Crystal record: LaNiO6Cl (P312)

This crystal was modelled from LaNiO6I (P312) by replacing I by Cl.

HSE06: hybrid DFT (our DFT code), gave the structure
r2SCAN: meta-GGA DFT (our DFT code), relaxed for itself
PBEsol+SOC: plane-wave DFT (VASP), at the HSE06 geometry

Computing times, on virtual CPUs of a shared Intel Xeon server
Method | k-points | One run
HSE06 (our DFT code) | 3×3×3 | 76 s on 1 CPU
r2SCAN (our DFT code) | 5×5×5 | 85 s on 1 CPU
PBEsol+SOC (VASP) | 5×5×5 | not given
r2SCAN+rVV10 (our DFT code) | 5×5×5 | 39 s on 1 CPU
mBEEF (VASP) | 5×5×5 | not given
HISS (our DFT code) | 3×3×3 | 1.7 min on 1 CPU
PBEsol+DMFT (w2dynamics) | 10×10×8 | not given
One run is the wall time to compute the 9-atom cell from scratch, at fixed geometry with those k-points, plus any analysis of its bands, orbitals and charges, which differs between methods. Semilocal runs correct the energies, forces and stresses of HSE06 (our DFT code) and HISS (our DFT code) for a coarse k-mesh, and a single run's time leaves them out. DMFT's k-points and times are for primitive cells, which can have fewer atoms, and one run covers its bands and all the iterations of its loop.

The HSE06 k-mesh is coarse, which can put its gap about 0.05 eV off. Bulk LaNiO6Cl was computed with parallel spins. At its relaxed geometry under PBEsol, the lower of two antiparallel starts ends about 15 meV per magnetic atom lower, so the moment, gap and stability given are not the ground state's.

The crystal is trigonal (P312). Its primitive cell in POSCAR format:
LaNiO6Cl
1.0
4.9533 0 0
-2.4766 4.2897 0
0 0 4.9865
O Ni Cl La
6 1 1 1
Direct
0.4011 0.0541 0.6928
0.9459 0.347 0.6928
0.653 0.5989 0.6928
0.9459 0.5989 0.3072
0.653 0.0541 0.3072
0.4011 0.347 0.3072
0.3333 0.6667 0.5
0.6667 0.3333 0.5
0 0 0

At 0 K, PBEsol in our DFT code finds no imaginary vibration at the zone centre, though the machine-learned potential CHGNet 0.3.0 finds a vibration that is very soft or unstable.

Property | HSE06 | r2SCAN | PBEsol+SOC
Band gap (eV) | 3.45 | 1.32 | 0.90
Formation energy (eV/atom) | −0.923 | −0.972 | n/a
Spin moment per atom (μB) | 0.22 | 0.22 | 0.22
Volume per atom (Å³) | 11.77 | 11.89 | n/a
Bulk modulus (GPa) | 149 | 147 | n/a
Harmonic-mean hole mass (m_e) | n/a | 4.17 | n/a

The hybrid HISS in our DFT code disagrees on the band gap, giving 4.75 eV. Local-orbital BLYP in the program SIESTA disagrees on the spin moment per atom, giving 0.00 μB. Dynamical mean-field theory (PBEsol+DMFT in w2dynamics; U = 8.9 eV and J = 0.93 eV on Ni d; a static U of 4 eV on Cl p and 8 eV on O p; no 4f states) describes the paramagnet at 600 K. Such results depend on U and J, and a gap is typically 0.6 eV off. The paramagnet is an insulator, whose states are 53% Ni d just below the gap and 2% just above. It has a gap of about 3.1 eV and unscreened d moments of up to 1.8 μB.